Relaxed structures: TaSiC2

Biaxial strain was applied to TaSiC2 in the (0001) plane. Positive strain is tensile. Indices refer to the conventional cell of the ordered crystal (P3m1). The atoms and the rest of the lattice relaxed, so that the only stress is the imposed one.

TaSiC2 (P3m1), +0.75% biaxial strain in the (0001) plane, relaxed in PBE (VASP):
{"group": "P3m1", "cell": {"a": 3.246, "c": 10.968}, "sites": [["C", "1a", 0, 0, 0.252], ["C", "1b", "1/3", "2/3", 0.7497], ["C", "1c", "2/3", "1/3", 0.0246], ["C", "1c", "2/3", "1/3", 0.4786], ["Si", "1a", 0, 0, 0.4291], ["Si", "1c", "2/3", "1/3", 0.1999], ["Ta", "1b", "1/3", "2/3", 0.9409], ["Ta", "1c", "2/3", "1/3", 0.6772]]}

TaSiC2 (P3m1), +1.5% biaxial strain in the (0001) plane, relaxed in PBE (VASP):
{"group": "P3m1", "cell": {"a": 3.27, "c": 10.919}, "sites": [["C", "1a", 0, 0, 0.2518], ["C", "1b", "1/3", "2/3", 0.7491], ["C", "1c", "2/3", "1/3", 0.0235], ["C", "1c", "2/3", "1/3", 0.4789], ["Si", "1a", 0, 0, 0.4297], ["Si", "1c", "2/3", "1/3", 0.1998], ["Ta", "1b", "1/3", "2/3", 0.941], ["Ta", "1c", "2/3", "1/3", 0.6783]]}

TaSiC2 (P3m1), +2.25% biaxial strain in the (0001) plane, relaxed in PBE (VASP):
{"group": "P3m1", "cell": {"a": 3.294, "c": 10.87}, "sites": [["C", "1a", 0, 0, 0.2517], ["C", "1b", "1/3", "2/3", 0.7484], ["C", "1c", "2/3", "1/3", 0.0224], ["C", "1c", "2/3", "1/3", 0.4793], ["Si", "1a", 0, 0, 0.4302], ["Si", "1c", "2/3", "1/3", 0.1996], ["Ta", "1b", "1/3", "2/3", 0.9412], ["Ta", "1c", "2/3", "1/3", 0.6793]]}

TaSiC2 (P3m1), +2.25% biaxial strain in the (0001) plane, other dimensions held, relaxed in PBE (VASP):
{"group": "P3m1", "cell": {"a": 3.294, "c": 11.017}, "sites": [["C", "1a", 0, 0, 0.2518], ["C", "1b", "1/3", "2/3", 0.749], ["C", "1c", "2/3", "1/3", 0.0227], ["C", "1c", "2/3", "1/3", 0.4798], ["Si", "1a", 0, 0, 0.4296], ["Si", "1c", "2/3", "1/3", 0.1991], ["Ta", "1b", "1/3", "2/3", 0.9409], ["Ta", "1c", "2/3", "1/3", 0.6791]]}
